Monoclinic MoIrAu from first principles

MoIrAu was built from MoIrNi (P21/m) by replacing Ni by Au.

We optimised the atoms and lattice with plane-wave r2SCAN in our DFT code, keeping the symmetry. For comparison we relaxed it with the hybrid HSE06 (our DFT code), PBEsol (our DFT code) and the machine-learned potential MACE-MPA-0.

Computing times, on virtual CPUs of a shared AMD EPYC server
Method | k-points | One run
r2SCAN (our DFT code) | 10×9×10 | 2.1 min on 1 CPU
PBEsol (our DFT code) | 10×9×10 | 79 s on 1 CPU
TM (VASP) | 10×9×10 | not given
r2SCAN+rVV10 (our DFT code) | 10×9×10 | 75 s on 1 CPU
HSE06 (our DFT code) | 8×7×8 | 47 s on 6 CPUs
MACE-MPA-0 | n/a | under 1 s on 1 CPU
One run is the wall time to compute the 6-atom cell from scratch, at fixed geometry with those k-points, plus any analysis of its bands, orbitals and charges, which differs between methods.

HSE06 tends to make a metal's bands too wide and its moments too large, so a GGA is often nearer to measurement. The density of states is a broadened average over interpolated bands, and can be 20% or more from the value at the Fermi level itself.

The crystal is monoclinic (P21/m). Its primitive cell in POSCAR format:
MoIrAu
1.0
4.8603 0 0.0175
0 4.564 0
-2.4068 0 4.1767
Au Mo Ir
2 2 2
Direct
0.8417 0.75 0.5115
0.1583 0.25 0.4885
0.1934 0.75 0.1749
0.8066 0.25 0.8251
0.5125 0.75 0.8406
0.4875 0.25 0.1594

Property | r2SCAN | HSE06 | PBEsol | MACE-MPA-0
Formation energy (eV/atom) | 0.048 | 0.079 | 0.016 | 0.084
Volume per atom (Å³) | 15.47 | 15.29 | 15.20 | 15.68
Bulk modulus (GPa) | 270 | 278 | 283 | 253
Density of states at E_F (states/eV per atom) | 0.59 | 0.34 | 0.64 | n/a
Shear modulus (GPa) | 83 | 77 | 101 | 79
Debye temperature from elasticity (K) | 295 | 283 | 323 | 288
Highest phonon at Γ (cm⁻¹) | n/a | 213 | 214 | 172

It has no band gap in r2SCAN, and the states at the Fermi level are mainly Mo d and Ir d. It has none in HSE06 either.

At 0 K, PBEsol finds no imaginary vibration at the zone centre. In r2SCAN it is unstable against its elements.